Relaxed structures: La3Ga3Al8

In La3Ga3Al8, one Ga atom in 9 (10-fold site) was replaced by Si, Sn or Hg. All runs used one cell of 42 atoms, in which the atoms and the lattice relaxed.

La3Ga3Al8 (Immm), relaxed in PBEsol:
{"group": "Immm", "cell": {"a": 4.433, "b": 10.118, "c": 12.81}, "sites": [["Al", "8l", 0, 0.2713, 0.1391], ["Al", "8l", 0, 0.3699, 0.3351], ["Ga", "2d", 0, 0.5, 0], ["Ga", "4h", 0, 0.2195, 0.5], ["La", "2a", 0, 0, 0], ["La", "4i", 0, 0, 0.3208]]}

Si substituting for Ga (10-fold site) in La3Ga3Al8 (Immm), 1 in 9, relaxed in PBEsol:
{"group": "Imm2", "cell": {"a": 12.77, "b": 13.318, "c": 10.103}, "sites": [["Al", "4c", 0.1218, 0.5, 0.2794], ["Al", "4c", 0.1521, 0.5, 0.7368], ["Al", "4c", 0.1613, 0, 0.1186], ["Al", "4c", 0.1729, 0, 0.8571], ["Al", "8e", 0.1275, 0.1694, 0.7253], ["Al", "8e", 0.1483, 0.1632, 0.2663], ["Al", "8e", 0.162, 0.3318, 0.877], ["Al", "8e", 0.1701, 0.3362, 0.1376], ["Ga", "2a", 0, 0, 0.2789], ["Ga", "2b", 0, 0.5, 0.5255], ["Ga", "4d", 0, 0.1679, 0.4771], ["Ga", "4d", 0, 0.3242, 0.2775], ["Ga", "4d", 0, 0.3415, 0.7208], ["La", "2b", 0, 0.5, 0.9992], ["La", "4c", 0.1754, 0, 0.5055], ["La", "4d", 0, 0.1653, 0.0005], ["La", "8e", 0.179, 0.3333, 0.4988], ["Si", "2a", 0, 0, 0.73]]}

Si substituting for Ga (10-fold site) in La3Ga3Al8 (Immm), 1 in 9, relaxed in HSE06:
{"group": "Imm2", "cell": {"a": 12.888, "b": 13.389, "c": 10.233}, "sites": [["Al", "4c", 0.1277, 0.5, 0.2773], ["Al", "4c", 0.1528, 0.5, 0.7387], ["Al", "4c", 0.1624, 0, 0.1204], ["Al", "4c", 0.1707, 0, 0.861], ["Al", "8e", 0.1302, 0.169, 0.728], ["Al", "8e", 0.1517, 0.1639, 0.2646], ["Al", "8e", 0.1618, 0.3323, 0.878], ["Al", "8e", 0.17, 0.3359, 0.1363], ["Ga", "2a", 0, 0, 0.2768], ["Ga", "2b", 0, 0.5, 0.5275], ["Ga", "4d", 0, 0.168, 0.4663], ["Ga", "4d", 0, 0.3274, 0.2758], ["Ga", "4d", 0, 0.3393, 0.7227], ["La", "2b", 0, 0.5, 0], ["La", "4c", 0.1742, 0, 0.5065], ["La", "4d", 0, 0.1653, 0.0015], ["La", "8e", 0.1782, 0.3332, 0.499], ["Si", "2a", 0, 0, 0.7325]]}

Sn substituting for Ga (10-fold site) in La3Ga3Al8 (Immm), 1 in 9, relaxed in PBEsol:
{"group": "Imm2", "cell": {"a": 12.892, "b": 13.301, "c": 10.169}, "sites": [["Al", "4c", 0.1203, 0.5, 0.7219], ["Al", "4c", 0.1476, 0.5, 0.2672], ["Al", "4c", 0.1694, 0, 0.8872], ["Al", "4c", 0.1737, 0, 0.1442], ["Al", "8e", 0.1392, 0.1702, 0.2712], ["Al", "8e", 0.1533, 0.1648, 0.7363], ["Al", "8e", 0.1603, 0.3333, 0.1242], ["Al", "8e", 0.1646, 0.3368, 0.8664], ["Ga", "2a", 0, 0, 0.2771], ["Ga", "2b", 0, 0.5, 0.4779], ["Ga", "4d", 0, 0.1675, 0.4908], ["Ga", "4d", 0, 0.3202, 0.7191], ["Ga", "4d", 0, 0.3366, 0.2821], ["La", "2b", 0, 0.5, 0.0024], ["La", "4c", 0.1805, 0, 0.4955], ["La", "4d", 0, 0.165, 0.9996], ["La", "8e", 0.1782, 0.332, 0.5034], ["Sn", "2a", 0, 0, 0.7216]]}

Sn substituting for Ga (10-fold site) in La3Ga3Al8 (Immm), 1 in 9, relaxed in HSE06:
{"group": "Imm2", "cell": {"a": 13.013, "b": 13.343, "c": 10.328}, "sites": [["Al", "4c", 0.1261, 0.5, 0.7272], ["Al", "4c", 0.1483, 0.5, 0.2684], ["Al", "4c", 0.1698, 0, 0.8862], ["Al", "4c", 0.1722, 0, 0.1401], ["Al", "8e", 0.1482, 0.1698, 0.268], ["Al", "8e", 0.1529, 0.1659, 0.7392], ["Al", "8e", 0.1621, 0.3362, 0.872], ["Al", "8e", 0.1625, 0.3343, 0.1266], ["Ga", "2a", 0, 0, 0.2749], ["Ga", "2b", 0, 0.5, 0.4766], ["Ga", "4d", 0, 0.1669, 0.4697], ["Ga", "4d", 0, 0.323, 0.7205], ["Ga", "4d", 0, 0.3349, 0.2794], ["La", "2b", 0, 0.5, 0.0041], ["La", "4c", 0.179, 0, 0.4971], ["La", "4d", 0, 0.165, 0.0024], ["La", "8e", 0.1769, 0.3319, 0.5038], ["Sn", "2a", 0, 0, 0.724]]}

Hg substituting for Ga (10-fold site) in La3Ga3Al8 (Immm), 1 in 9, relaxed in PBEsol:
{"group": "Imm2", "cell": {"a": 12.854, "b": 13.25, "c": 10.17}, "sites": [["Al", "4c", 0.1254, 0.5, 0.7222], ["Al", "4c", 0.1499, 0.5, 0.2655], ["Al", "4c", 0.1652, 0, 0.884], ["Al", "4c", 0.1714, 0, 0.1407], ["Al", "8e", 0.133, 0.1697, 0.2738], ["Al", "8e", 0.1478, 0.1632, 0.7319], ["Al", "8e", 0.1625, 0.3322, 0.1239], ["Al", "8e", 0.1676, 0.3346, 0.8645], ["Ga", "2a", 0, 0, 0.2774], ["Ga", "2b", 0, 0.5, 0.4781], ["Ga", "4d", 0, 0.1654, 0.5126], ["Ga", "4d", 0, 0.3253, 0.7212], ["Ga", "4d", 0, 0.339, 0.2786], ["Hg", "2a", 0, 0, 0.7248], ["La", "2b", 0, 0.5, 0.0006], ["La", "4c", 0.1807, 0, 0.4937], ["La", "4d", 0, 0.1677, 0.0001], ["La", "8e", 0.1774, 0.3329, 0.5013]]}

Hg substituting for Ga (10-fold site) in La3Ga3Al8 (Immm), 1 in 9, relaxed in HSE06:
{"group": "Imm2", "cell": {"a": 12.982, "b": 13.327, "c": 10.268}, "sites": [["Al", "4c", 0.1306, 0.5, 0.7247], ["Al", "4c", 0.1504, 0.5, 0.2647], ["Al", "4c", 0.1658, 0, 0.8819], ["Al", "4c", 0.1697, 0, 0.1378], ["Al", "8e", 0.1371, 0.1691, 0.2716], ["Al", "8e", 0.1492, 0.164, 0.7331], ["Al", "8e", 0.1628, 0.3324, 0.1247], ["Al", "8e", 0.1667, 0.3342, 0.8662], ["Ga", "2a", 0, 0, 0.2771], ["Ga", "2b", 0, 0.5, 0.4773], ["Ga", "4d", 0, 0.1655, 0.513], ["Ga", "4d", 0, 0.3275, 0.7219], ["Ga", "4d", 0, 0.3371, 0.2775], ["Hg", "2a", 0, 0, 0.7256], ["La", "2b", 0, 0.5, 0.0006], ["La", "4c", 0.1802, 0, 0.4941], ["La", "4d", 0, 0.1677, 0.0004], ["La", "8e", 0.1769, 0.3329, 0.5012]]}
